Trigonal Mg7S5SeTe from first principles

This crystal was modelled from Pb7S5SeTe (R3m; itself made from PbS by substitution) by replacing Pb by Ge, then replacing Ge by Mg.

How was it computed?
We optimised the atoms and lattice with plane-wave PBEsol in our DFT code, keeping the symmetry. We then ran the hybrid HSE06 (our DFT code) and the hybrid B3LYP+SOC (our DFT code) on the result. For comparison we relaxed it with the machine-learned potential MACE-MPA-0.

Computing times, on virtual CPUs of a shared AMD EPYC server
Method | k-points | One run
PBEsol (our DFT code) | 9×9×9 | 3.8 min on 1 CPU
r2SCAN (VASP) | 9×9×9 | not given
B3LYP+SOC (our DFT code) | 5×5×5 | 3.7 min on 16 CPUs
HSE06 (our DFT code) | 9×9×9 | 2.4 min on 16 CPUs
MACE-MPA-0 | n/a | under 1 s on 1 CPU
One run is the wall time to compute the 14-atom cell from scratch, at fixed geometry with those k-points, plus any analysis of its bands, orbitals and charges, which differs between methods.

The formation energy's elemental references include the S8 molecule. B3LYP is a global hybrid with parameters that were fitted to molecules.

Where are the atoms?
data_Mg7S5SeTe
_symmetry_space_group_name_H-M 'R3m'
_symmetry_Int_Tables_number 160
_cell_length_a 3.766
_cell_length_b 3.766
_cell_length_c 64.674
_cell_angle_alpha 90
_cell_angle_beta 90
_cell_angle_gamma 120
loop_
_atom_site_label
_atom_site_fract_x
_atom_site_fract_y
_atom_site_fract_z
S1 0 0 0.3531
S2 0 0 0.7882
S3 0 0 0.2164
S4 0 0 0.9286
S5 0 0 0.6408
Se1 0 0 0.5023
Te1 0 0 0.0706
Mg1 0 0 0.9969
Mg2 0 0 0.709
Mg3 0 0 0.4322
Mg4 0 0 0.1443
Mg5 0 0 0.8603
Mg6 0 0 0.5725
Mg7 0 0 0.2847

What does the calculation predict?
Property | Method and value
Band gap (eV) | PBEsol gives 0.09, HSE06 gives 0.82, B3LYP+SOC gives 0.94
Formation energy (eV/atom) | PBEsol gives −1.329, MACE-MPA-0 gives −1.279
Volume per atom (Å³) | PBEsol gives 18.92, MACE-MPA-0 gives 19.29
Bulk modulus (GPa) | MACE-MPA-0 gives 66
Harmonic-mean electron mass (m_e) | HSE06 gives 0.312
Harmonic-mean hole mass (m_e) | HSE06 gives 0.33

What is known of its stability?
At 0 K, MACE-MPA-0 finds no imaginary vibration in a supercell of 56 atoms.